Relaxed structures: MgPd2Ga

In MgPd2Ga, one Mg atom in 8 was replaced by Al or In. All runs used one cell of 32 atoms, in which the atoms and the lattice relaxed.

MgPd2Ga (Fm-3m), relaxed in optPBE-vdW (VASP):
{"group": "Fm-3m", "cell": {"a": 6.278}, "sites": [["Ga", "4b", 0, 0, 0.5], ["Mg", "4a", 0, 0, 0], ["Pd", "8c", 0.25, 0.25, 0.25]]}

Al substituting for Mg in MgPd2Ga (Fm-3m), 1 in 8, relaxed in r2SCAN (VASP):
{"group": "Fm-3m", "cell": {"a": 12.387}, "sites": [["Al", "4a", 0, 0, 0], ["Ga", "8c", 0.25, 0.25, 0.25], ["Ga", "24e", 0, 0, 0.2532], ["Mg", "4b", 0, 0, 0.5], ["Mg", "24d", 0, 0.25, 0.25], ["Pd", "32f", 0.1211, 0.1211, 0.1211], ["Pd", "32f", 0.1259, 0.1259, 0.3741]]}

Al substituting for Mg in MgPd2Ga (Fm-3m), 1 in 8, relaxed in PBEsol (VASP):
{"group": "Fm-3m", "cell": {"a": 12.338}, "sites": [["Al", "4a", 0, 0, 0], ["Ga", "8c", 0.25, 0.25, 0.25], ["Ga", "24e", 0, 0, 0.2534], ["Mg", "4b", 0, 0, 0.5], ["Mg", "24d", 0, 0.25, 0.25], ["Pd", "32f", 0.121, 0.121, 0.121], ["Pd", "32f", 0.1259, 0.1259, 0.3741]]}

Al substituting for Mg in MgPd2Ga (Fm-3m), 1 in 8, relaxed in optPBE-vdW (VASP):
{"group": "Fm-3m", "cell": {"a": 12.544}, "sites": [["Al", "4a", 0, 0, 0], ["Ga", "8c", 0.25, 0.25, 0.25], ["Ga", "24e", 0, 0, 0.254], ["Mg", "4b", 0, 0, 0.5], ["Mg", "24d", 0, 0.25, 0.25], ["Pd", "32f", 0.1208, 0.1208, 0.1208], ["Pd", "32f", 0.1261, 0.1261, 0.3739]]}

In substituting for Mg in MgPd2Ga (Fm-3m), 1 in 8, relaxed in r2SCAN (VASP):
{"group": "Fm-3m", "cell": {"a": 12.447}, "sites": [["Ga", "8c", 0.25, 0.25, 0.25], ["Ga", "24e", 0, 0, 0.2534], ["In", "4a", 0, 0, 0], ["Mg", "4b", 0, 0, 0.5], ["Mg", "24d", 0, 0.25, 0.25], ["Pd", "32f", 0.1248, 0.1248, 0.3752], ["Pd", "32f", 0.1263, 0.1263, 0.1263]]}

In substituting for Mg in MgPd2Ga (Fm-3m), 1 in 8, relaxed in PBEsol (VASP):
{"group": "Fm-3m", "cell": {"a": 12.393}, "sites": [["Ga", "8c", 0.25, 0.25, 0.25], ["Ga", "24e", 0, 0, 0.2533], ["In", "4a", 0, 0, 0], ["Mg", "4b", 0, 0, 0.5], ["Mg", "24d", 0, 0.25, 0.25], ["Pd", "32f", 0.1249, 0.1249, 0.3751], ["Pd", "32f", 0.126, 0.126, 0.126]]}

In substituting for Mg in MgPd2Ga (Fm-3m), 1 in 8, relaxed in optPBE-vdW (VASP):
{"group": "Fm-3m", "cell": {"a": 12.605}, "sites": [["Ga", "8c", 0.25, 0.25, 0.25], ["Ga", "24e", 0, 0, 0.2536], ["In", "4a", 0, 0, 0], ["Mg", "4b", 0, 0, 0.5], ["Mg", "24d", 0, 0.25, 0.25], ["Pd", "32f", 0.1248, 0.1248, 0.3752], ["Pd", "32f", 0.1265, 0.1265, 0.1265]]}
